Orthorhombic BaSrHfTiO6 from first principles

BaSrHfTiO6 was derived from Sr2HfTiO6 (Cm; itself made from BaTiO3 by substitution) by making a 2 + 2 superlattice of Sr and Ba (100) planes.

Method
The geometry is from PBE (VASP, 520 eV cutoff) under symmetry constraints. Single-point runs followed with the hybrid HSE06 (VASP). Values from local-orbital LDA+U (SIESTA; U = 2.5 eV on Ti 3d) follow a separate relaxation.

Computing times, on virtual CPUs of a shared server
Method | k-points | One run
PBE (VASP) | 5×5×2 | not given
LDA+U (SIESTA) | 5×5×2 | 2.6 min on 6 CPUs
HSE06 (VASP) | 3×3×1 | not given
One run is the wall time to compute the 20-atom cell from scratch, at fixed geometry with those k-points, plus any analysis of its bands, orbitals and charges, which differs between methods.

The HSE06 k-mesh misses a band edge, which was reached by a step of 0.23 eV along the PBE bands. In PBE, the conduction edge lies off the points of symmetry and was only roughly located, which at times puts the electron mass 10% or more off.

Structure
The crystal is orthorhombic (Amm2). Its primitive cell in extended XYZ format, in Å:
20
Lattice="4.1401 0.0031 0 -0.0355 4.14 0 0 0 16.1498" pbc="T T T"
O 1.979 0.058 1.995
O 2.047 0.026 10.07
O 4.065 2.164 1.995
O 4.097 2.096 10.07
O 1.936 2.187 4.065
O 1.997 2.126 12.191
O 2.026 0.114 5.94
O 2.026 0.114 14.201
O 4.01 2.116 5.94
O 4.01 2.116 14.201
O 1.997 2.126 7.949
O 1.936 2.187 16.075
Ti 2.164 1.961 5.967
Ti 2.164 1.961 14.173
Ba -0.022 4.126 7.961
Ba -0.022 4.126 12.18
Sr 0.046 4.06 16.081
Sr 0.046 4.06 4.06
Hf 2.025 2.098 1.995
Hf 2.035 2.088 10.07

Properties
Property | PBE | HSE06 | LDA+U
Band gap (eV) | 2.80 | 4.28 | 2.15
Formation energy (eV/atom) | −3.248 | n/a | n/a
Volume per atom (Å³) | 13.84 | n/a | 12.94
Harmonic-mean electron mass (m_e) | 2.551 | n/a | 0.755

In PBE the gap is indirect; the valence edge is mainly O p; the conduction edge is mainly Ti d.

Stability
At 0 K, the machine-learned potential SevenNet-0 finds it unstable, with imaginary vibration in a supercell of 80 atoms (down to 131i cm⁻¹).